Relaxed structures: YGaN2

Biaxial strain was applied to YGaN2 in the (11-20) plane. Positive strain is tensile. Indices refer to the conventional cell of the ordered crystal (P3m1). The atoms and the rest of the lattice relaxed, so that the only stress is the imposed one.

YGaN2 (P3m1), -0.75% biaxial strain in the (11-20) plane, relaxed in PBEsol (Quantum ESPRESSO):
{"group": "Cm", "cell": {"a": 6.05, "b": 3.548, "c": 5.409, "beta": 90.0}, "sites": [["Ga", "2a", 0.1669, 0.5, 0.4957], ["N", "2a", 0.0005, 0, 0.5863], ["N", "2a", 0.1651, 0.5, 0.1423], ["Y", "2a", 0.0008, 0, 0.0122]]}

YGaN2 (P3m1), -0.75% biaxial strain in the (11-20) plane, relaxed in LDA (VASP):
{"group": "Cm", "cell": {"a": 5.989, "b": 3.513, "c": 5.38, "beta": 90.0}, "sites": [["Ga", "2a", 0.1669, 0.5, 0.496], ["N", "2a", 0.0006, 0, 0.5856], ["N", "2a", 0.165, 0.5, 0.144], ["Y", "2a", 0.0008, 0, 0.0108]]}

YGaN2 (P3m1), -1.5% biaxial strain in the (11-20) plane, relaxed in PBEsol (Quantum ESPRESSO):
{"group": "Cm", "cell": {"a": 6.004, "b": 3.58, "c": 5.368, "beta": 90.0}, "sites": [["Ga", "2a", 0.1671, 0.5, 0.4966], ["N", "2a", 0.0012, 0, 0.5851], ["N", "2a", 0.1632, 0.5, 0.1413], ["Y", "2a", 0.0017, 0, 0.0134]]}

YGaN2 (P3m1), -1.5% biaxial strain in the (11-20) plane, relaxed in LDA (VASP):
{"group": "Cm", "cell": {"a": 5.944, "b": 3.545, "c": 5.34, "beta": 90.0}, "sites": [["Ga", "2a", 0.1671, 0.5, 0.497], ["N", "2a", 0.0013, 0, 0.5845], ["N", "2a", 0.1632, 0.5, 0.143], ["Y", "2a", 0.0017, 0, 0.0119]]}

YGaN2 (P3m1), -2.25% biaxial strain in the (11-20) plane, relaxed in PBEsol (Quantum ESPRESSO):
{"group": "Cm", "cell": {"a": 5.959, "b": 3.615, "c": 5.327, "beta": 90.0}, "sites": [["Ga", "2a", 0.1673, 0.5, 0.4976], ["N", "2a", 0.0021, 0, 0.5839], ["N", "2a", 0.1612, 0.5, 0.1402], ["Y", "2a", 0.0027, 0, 0.0147]]}

YGaN2 (P3m1), -2.25% biaxial strain in the (11-20) plane, relaxed in LDA (VASP):
{"group": "Cm", "cell": {"a": 5.899, "b": 3.579, "c": 5.299, "beta": 90.0}, "sites": [["Ga", "2a", 0.1672, 0.5, 0.4979], ["N", "2a", 0.0023, 0, 0.5833], ["N", "2a", 0.1611, 0.5, 0.1419], ["Y", "2a", 0.0027, 0, 0.0133]]}

YGaN2 (P3m1), -2.25% biaxial strain in the (11-20) plane, other dimensions held, relaxed in PBEsol (Quantum ESPRESSO):
{"group": "Cm", "cell": {"a": 5.959, "b": 3.519, "c": 5.327, "beta": 90.0}, "sites": [["Ga", "2a", 0.1668, 0.5, 0.4982], ["N", "2a", 0.0012, 0, 0.5841], ["N", "2a", 0.1642, 0.5, 0.1425], ["Y", "2a", 0.0012, 0, 0.0116]]}

YGaN2 (P3m1), -2.25% biaxial strain in the (11-20) plane, other dimensions held, relaxed in LDA (VASP):
{"group": "Cm", "cell": {"a": 5.899, "b": 3.484, "c": 5.299, "beta": 90.0}, "sites": [["Ga", "2a", 0.1667, 0.5, 0.4985], ["N", "2a", 0.0013, 0, 0.5835], ["N", "2a", 0.1641, 0.5, 0.1442], ["Y", "2a", 0.0012, 0, 0.0101]]}
